KScN2I2 (P4/mbm)

This crystal was built from LiScN2Cl2 (P21/c; itself made from MgO2 by substitution) by replacing Cl by I, then replacing Li by K.

Method
Quantum ESPRESSO relaxed the cell in PBEsol, with GBRV 1.5 ultrasoft PBEsol pseudopotentials, cutoffs of 45 Ry for the orbitals and 360 Ry for the density, and Gaussian smearing of 0.1 eV. A copy was also relaxed with the machine-learned potential PET-OMat-S.

Computing times, on virtual CPUs of a shared server
Method | k-points | One run
PBEsol (Quantum ESPRESSO) | 6×4×4 | 2.4 min on 8 CPUs
TPSS (VASP) | 6×4×4 | not given
PET-OMat-S | n/a | under 1 s on 1 CPU
One run is the wall time to compute the 12-atom cell from scratch, at fixed geometry with those k-points, plus any analysis of its bands, orbitals and charges, which differs between methods.

A machine-learned potential finds that this structure, once disturbed, distorts and gains at least 8 meV per atom. The density of states is a broadened average over interpolated bands, and can be 20% or more from the value at the Fermi level itself. The formation energy's elemental references include the I2 molecule.

Structure
data_KScN2I2
_symmetry_space_group_name_H-M 'P4/mbm'
_symmetry_Int_Tables_number 127
_cell_length_a 8.245
_cell_length_b 8.245
_cell_length_c 5.235
_cell_angle_alpha 90
_cell_angle_beta 90
_cell_angle_gamma 90
loop_
_atom_site_label
_atom_site_fract_x
_atom_site_fract_y
_atom_site_fract_z
K1 0 0.5 0.5
N1 0 0 0.3869
I1 0.3032 0.1968 0
Sc1 0 0 0

Properties
Property | Method and value
Formation energy (eV/atom) | PBEsol gives −1.034, PET-OMat-S gives −0.971
Volume per atom (Å³) | PBEsol gives 29.66, PET-OMat-S gives 31.47
Bulk modulus (GPa) | PET-OMat-S gives 26
Density of states within 0.4 eV of E_F (states/eV per atom) | PBEsol gives 0.39
Highest phonon at Γ (cm⁻¹) | PET-OMat-S gives 1803

It has no band gap in PBEsol, and the states at the Fermi level are mainly N p and Sc d.

Stability
At 0 K, local-orbital optB88-vdW in the program CP2K finds it unstable, with imaginary vibration at the zone centre (down to 70i cm⁻¹).